Relaxed structures: LiCrO2

In LiCrO2, every Li atom was replaced by Na, K, Cu or Ag. Each began in the structure of LiCrO2, and the atoms and the lattice relaxed within its symmetry.

KCrO2 (C2/m), spin-polarized, relaxed in PBE:
{"group": "C2/m", "cell": {"a": 5.298, "b": 3.092, "c": 6.246, "beta": 106.72}, "sites": [["Cr", "2d", 0, 0.5, 0.5], ["K", "2a", 0, 0, 0], ["O", "4i", 0.2227, 0, 0.6706]]}

CuCrO2 (C2/m), spin-polarized, relaxed in r2SCAN:
{"group": "C2/m", "cell": {"a": 5.087, "b": 2.982, "c": 5.944, "beta": 106.2}, "sites": [["Cr", "2d", 0, 0.5, 0.5], ["Cu", "2a", 0, 0, 0], ["O", "4i", 0.1061, 0, 0.322]]}

AgCrO2 (C2/m), spin-polarized, relaxed in PBE:
{"group": "C2/m", "cell": {"a": 5.112, "b": 3.014, "c": 6.508, "beta": 104.45}, "sites": [["Ag", "2a", 0, 0, 0], ["Cr", "2d", 0, 0.5, 0.5], ["O", "4i", 0.1119, 0, 0.3388]]}
